Computed properties of Hf2IrCo3 (R-3m)

Hf2IrCo3 was built from Zr2IrCo3 (R-3m) by replacing Zr by Hf.

Method
Structure relaxed by r2SCAN in our DFT code. Also run on that structure: PBEsol+SOC (VASP). Relaxed separately: the hybrid HSE06 (our DFT code) and PBEsol (our DFT code).

Computing times, on virtual CPUs of a shared AMD EPYC server
Method | k-points | One run
r2SCAN (our DFT code) | 9×9×9 | 1.9 min on 1 CPU
PBEsol (our DFT code) | 9×9×9 | 79 s on 1 CPU
PBEsol+SOC (VASP) | 9×9×9 | not given
r2SCAN+rVV10 (our DFT code) | 9×9×9 | 67 s on 1 CPU
HSE06 (our DFT code) | 7×7×7 | 59 s on 8 CPUs
HISS (our DFT code) | 7×7×7 | 70 s on 8 CPUs
PBEsol+DMFT (w2dynamics) | 10×10×10 | not given
One run is the wall time to compute the 6-atom cell from scratch, at fixed geometry with those k-points, plus any analysis of its bands, orbitals and charges, which differs between methods. DMFT's k-points and times are for primitive cells, which can have fewer atoms, and one run covers its bands and all the iterations of its loop.

r2SCAN tends to overstate a metal's moments. HSE06 tends to make a metal's bands too wide and its moments too large, so a GGA is often nearer to measurement. The density of states is a broadened average over interpolated bands, and can be 20% or more from the value at the Fermi level itself. The spins were started parallel, and another order may lie lower.

Structure
The crystal is trigonal (R-3m). Its primitive cell in POSCAR format:
Hf2IrCo3
1.0
2.3957 1.3832 4.4033
-2.3957 1.3832 4.4033
0 -2.7663 4.4033
Co Hf Ir
3 2 1
Direct
0 0 0.5
0.5 0 0
0 0.5 0
0.3859 0.3859 0.3859
0.6141 0.6141 0.6141
0 0 0

Stability
At 0 K, r2SCAN finds no imaginary vibration at the zone centre.

Properties
Property | r2SCAN | HSE06 | PBEsol | PBEsol+SOC
Formation energy (eV/atom) | −0.492 | −0.545 | −0.520 | n/a
Spin moment per atom (μB) | 0.67 | 0.77 | 0.06 | 0.48
Volume per atom (Å³) | 14.59 | 15.09 | 13.81 | n/a
Bulk modulus (GPa) | n/a | n/a | 233 | n/a
Density of states at E_F (states/eV per atom) | 0.67 | 0.36 | 1.24 | 1.18
Shear modulus (GPa) | n/a | n/a | 112 | n/a
Debye temperature from elasticity (K) | n/a | n/a | 385 | n/a
Highest phonon at Γ (cm⁻¹) | 331 | 349 | 319 | n/a

It has no band gap in r2SCAN, and the states at the Fermi level are mainly Co d and Hf d. It has none in HSE06 or HISS either. Dynamical mean-field theory (PBEsol+DMFT in w2dynamics; U = 7.3 eV and J = 0.88 eV on Co d) describes the paramagnet at 600 K. Such results depend on U and J. The paramagnet is a Fermi liquid. It has a mass enhancement of 1.5 and no large unscreened d moment.